Relaxed structures: VCoAg

Films of VCoAg with (100) faces were cut to different thicknesses. Each has the bulk's composition, and bare surfaces. Indices refer to the conventional cell of the ordered crystal (Imm2). On the tetragonal axes of the simpler crystal in which V and Co aren't told apart, (100) is of the type {100}. The in-plane lattice was held at the bulk's, and all atoms relaxed.

The (100) surface of VCoAg (Imm2), 4.4 Å film, relaxed in PBE (GPAW) (doubtful):
9
Lattice="9.0501 0 0 0 3.1172 0 0 0 15.9664" pbc="T T F"
Ag 1.503 1.559 6.114
Co 7.967 1.559 6.783
V 4.154 1.559 6.903
V 0.039 0 7.983
Co 2.772 0 7.983
Ag 6.142 0 7.983
V 4.154 1.559 9.063
Co 7.967 1.559 9.183
Ag 1.503 1.559 9.852

The (100) surface of VCoAg (Imm2), 5.9 Å film, relaxed in PBE (GPAW) (doubtful):
12
Lattice="9.0501 0 0 0 3.1172 0 0 0 17.4495" pbc="T T F"
Ag 1.514 1.559 6.178
Co 8.084 1.559 6.794
V 4.031 1.559 7.018
Ag 6.154 0 7.532
Co 2.826 0 8.042
V 0.016 0 8.064
V 4.541 1.559 9.385
Co 7.351 1.559 9.407
Ag 1.629 1.559 9.917
V 8.556 0 10.432
Co 3.559 0 10.655
Ag 6.039 0 11.272

The (100) surface of VCoAg (Imm2), 7.4 Å film, relaxed in PBE (GPAW) (doubtful):
15
Lattice="9.0501 0 0 0 3.1172 0 0 0 18.9327" pbc="T T F"
Ag 1.483 1.559 6.153
Co 7.886 1.559 6.783
V 4.19 1.559 7.007
Co 2.924 0 7.855
V 8.986 0 7.891
Ag 6.142 0 8.027
Ag 1.535 1.559 9.466
V 4.225 1.559 9.466
Co 7.942 1.559 9.466
Ag 6.142 0 10.906
V 8.986 0 11.042
Co 2.924 0 11.078
V 4.19 1.559 11.926
Co 7.886 1.559 12.15
Ag 1.483 1.559 12.78
